ScTaCo2Bi2 (Pmn21)

The starting structure is a calculated one from the Open Quantum Materials Database.

How was it computed?
We optimised the atoms and lattice with plane-wave HSE06, keeping the symmetry. We then ran the hybrid HSE03+SOC on the result. For comparison we relaxed it with r2SCAN and the machine-learned potential SevenNet-0.

Computing times, on virtual CPUs of a shared AMD EPYC server
Method | k-points | One run
HSE06 | 6×3×4 | 97 s on 4 CPUs
r2SCAN | 6×3×4 | 2 min on 1 CPU
r2SCAN+rVV10 | 6×3×4 | 64 s on 1 CPU
HSE03+SOC | 3×2×2 | 3.9 min on 4 CPUs
SevenNet-0 | n/a | under 1 s on 1 CPU
One run is the wall time to compute the 12-atom cell from scratch, at fixed geometry with those k-points, plus any analysis of its bands, orbitals and charges, which differs between methods.

The properties listed below are for a state with no moment on Co. HSE03 is the screened hybrid HSE with about the range that was first printed for it, which is shorter than HSE06's.

Where are the atoms?
The crystal is orthorhombic (Pmn21). Its primitive cell in extended XYZ format, in Å:
12
Lattice="4.2899 0 0 0 8.5837 0 0 0 6.0753" pbc="T T T"
Sc 0 1.061 0.011
Sc 2.145 7.522 3.048
Co 0 3.328 4.374
Co 2.145 5.255 1.336
Co 0 7.36 4.59
Co 2.145 1.224 1.553
Ta 0 5.36 5.925
Ta 2.145 3.224 2.887
Bi 0 1.055 3.047
Bi 2.145 7.529 0.009
Bi 0 5.395 2.869
Bi 2.145 3.189 5.907

What is known of its stability?
At 0 K, PBEsol in a DFT program finds no imaginary vibration at the zone centre.

What does the calculation predict?
Band gap (eV): HSE06 gives 1.08, r2SCAN gives 0.89, HSE03+SOC gives 0.91
Formation energy (eV/atom): HSE06 gives −0.195, r2SCAN gives −0.236, SevenNet-0 gives −0.225
Volume per atom (Å³): HSE06 gives 18.64, r2SCAN gives 18.94, SevenNet-0 gives 19.55
Bulk modulus (GPa): SevenNet-0 gives 116
Shear modulus (GPa): SevenNet-0 gives 32
Debye temperature from elasticity (K): SevenNet-0 gives 216
Highest TO phonon at Γ (cm⁻¹): SevenNet-0 gives 206

In HSE06 the gap is nearly direct. PBEsol in a DFT program disagrees on the shear modulus, giving 69 GPa.